Relaxed structures: Ga2B2N3As

Hydrostatic pressure was applied to Ga2B2N3As. The atoms and the lattice relaxed at each pressure.

Ga2B2N3As (Pmm2), at 1 GPa, relaxed in rVV10:
{"group": "Pmm2", "cell": {"a": 3.096, "b": 6.818, "c": 5.422}, "sites": [["As", "1d", 0.5, 0.5, 0.8301], ["B", "1b", 0, 0.5, 0.0501], ["B", "1d", 0.5, 0.5, 0.451], ["Ga", "1a", 0, 0, 0.0016], ["Ga", "1c", 0.5, 0, 0.5027], ["N", "1a", 0, 0, 0.6701], ["N", "1b", 0, 0.5, 0.3235], ["N", "1c", 0.5, 0, 0.1709]]}

Ga2B2N3As (Pmm2), at 2 GPa, relaxed in rVV10:
{"group": "Pmm2", "cell": {"a": 3.091, "b": 6.649, "c": 5.415}, "sites": [["As", "1d", 0.5, 0.5, 0.831], ["B", "1b", 0, 0.5, 0.0512], ["B", "1d", 0.5, 0.5, 0.4519], ["Ga", "1a", 0, 0, 0.0005], ["Ga", "1c", 0.5, 0, 0.5017], ["N", "1a", 0, 0, 0.669], ["N", "1b", 0, 0.5, 0.3247], ["N", "1c", 0.5, 0, 0.1699]]}

Ga2B2N3As (Pmm2), at 3 GPa, relaxed in rVV10:
{"group": "Pmm2", "cell": {"a": 3.087, "b": 6.516, "c": 5.408}, "sites": [["As", "1d", 0.5, 0.5, 0.8303], ["B", "1b", 0, 0.5, 0.0505], ["B", "1d", 0.5, 0.5, 0.4511], ["Ga", "1a", 0, 0, 0.0011], ["Ga", "1c", 0.5, 0, 0.5024], ["N", "1a", 0, 0, 0.6697], ["N", "1b", 0, 0.5, 0.3242], ["N", "1c", 0.5, 0, 0.1707]]}

Ga2B2N3As (Pmm2), at 4 GPa, relaxed in rVV10:
{"group": "Pmm2", "cell": {"a": 3.082, "b": 6.406, "c": 5.402}, "sites": [["As", "1d", 0.5, 0.5, 0.829], ["B", "1b", 0, 0.5, 0.0494], ["B", "1d", 0.5, 0.5, 0.4497], ["Ga", "1a", 0, 0, 0.0023], ["Ga", "1c", 0.5, 0, 0.5035], ["N", "1a", 0, 0, 0.6709], ["N", "1b", 0, 0.5, 0.3232], ["N", "1c", 0.5, 0, 0.1719]]}
